Relaxed structures: InVC2

The amount of N in InVC2 was varied, by putting it in place of one C atom (next to 1 V) in cells of 32 and 8 atoms. In each cell the atoms and the lattice relaxed.

N substituting for C (next to 1 V) in InVC2 (P3m1), 6.25% N, spin-polarized, relaxed in PBE (VASP):
{"group": "P3m1", "cell": {"a": 7.015, "c": 10.494}, "sites": [["C", "1a", 0, 0, 0.4389], ["C", "1b", "1/3", "2/3", 0.7443], ["C", "1c", "2/3", "1/3", 0.2439], ["C", "3d", 0.0014, 0.5007, 0.048], ["C", "3d", 0.1646, 0.3293, 0.2435], ["C", "3d", 0.3316, 0.1658, 0.7462], ["C", "3d", 0.5001, 0.0002, 0.4414], ["In", "1a", 0, 0, 0.6722], ["In", "1b", "1/3", "2/3", 0.9551], ["In", "3d", 0.336, 0.168, 0.9569], ["In", "3d", 0.5003, 0.0006, 0.6739], ["N", "1a", 0, 0, 0.0456], ["V", "1a", 0, 0, 0.2197], ["V", "1c", "2/3", "1/3", 0.423], ["V", "3d", 0.1667, 0.3334, 0.4219], ["V", "3d", 0.5004, 0.0007, 0.2233]]}

N substituting for C (next to 1 V) in InVC2 (P3m1), 25% N, spin-polarized, relaxed in PBE (VASP):
8
Lattice="3.4993 0 0 -1.7497 3.0305 0 0 0 10.3991" pbc="T T T"
N 0 2.02 0.456
V 0 2.02 2.341
C 1.75 1.01 2.521
V 1.75 1.01 4.404
C 0 2.02 4.578
In 0 2.02 6.991
C 0 0 7.768
In 0 0 9.958
